Crystal record: In4Sn3GeO14 (R-3m)

In4Sn3GeO14 was modelled from In2Ge2O7 (Fd-3m) by replacing 75% of the Ge by Sn in an ordered pattern.

We optimised the atoms and lattice with plane-wave r2SCAN in VASP, keeping the symmetry. We then ran the hybrid HSE06 (VASP) on the result. For comparison we relaxed it with PBEsol (GPAW).

Computing times, on virtual CPUs of a shared Intel Xeon server
Method | k-points | One run
r2SCAN (VASP) | 4×4×4 | not given
PBEsol (GPAW) | 4×4×4 | 3.4 min on 8 CPUs
HSE06 (VASP) | 2×2×2 | not given
One run is the wall time to compute the 22-atom cell from scratch, at fixed geometry with those k-points, plus any analysis of its bands, orbitals and charges, which differs between methods.

A machine-learned potential finds that this structure, once disturbed, distorts and gains at least 7 meV per atom. Optical values are for the mean permittivity over polarisations, from direct transitions, broadened by 0.1 eV or more, and lack excitons, local fields and phonons. They have a k-mesh of their own (6×6×6), which can leave them a few per cent off. For HSE06 they come from the transitions of r2SCAN, all moved by the difference between the direct gaps, which can jump by a few tenths of an eV where that gap changes its k-point or its bands. The onset of absorption is not the band gap. In tests on known crystals, it was typically 23% too low in PBEsol and 8% too low in r2SCAN, but 9% too high with the hybrid HSE06. In tests on transparent crystals, the index at 589 nm was typically 11% too high in PBEsol and 6% too high in r2SCAN, and 3 or 4% off with the hybrid HSE06.

data_In4Sn3GeO14
_symmetry_space_group_name_H-M 'R-3m'
_symmetry_Int_Tables_number 166
_cell_length_a 7.179
_cell_length_b 7.179
_cell_length_c 17.488
_cell_angle_alpha 90
_cell_angle_beta 90
_cell_angle_gamma 120
loop_
_atom_site_label
_atom_site_fract_x
_atom_site_fract_y
_atom_site_fract_z
O1 0 0 0.372
O2 0.2618 0.1309 0.0541
O3 0.1455 0.291 0.2027
Ge1 0 0 0
Sn1 0 0.5 0.5
In1 0 0 0.5
In2 0 0.5 0

At 0 K, the machine-learned potential MACE-MPA-0 finds it unstable, with imaginary vibration at the zone centre (down to 81i cm⁻¹).

Property | r2SCAN | HSE06 | PBEsol
Band gap (eV) | 1.04 | 2.01 | 0.46
Formation energy (eV/atom) | −1.816 | n/a | −1.650
Volume per atom (Å³) | 11.83 | n/a | 11.78
Onset of strong absorption (10 per μm), in eV | 3.57 | 4.14 | 3.10
Reflectance at 589 nm (%) | 14.5 | 11.6 | 17.0
Refractive index at 589 nm | 2.22 | 2.03 | 2.38

In r2SCAN the gap is direct; the valence edge is mainly O p; the conduction edge is mainly In s and O s.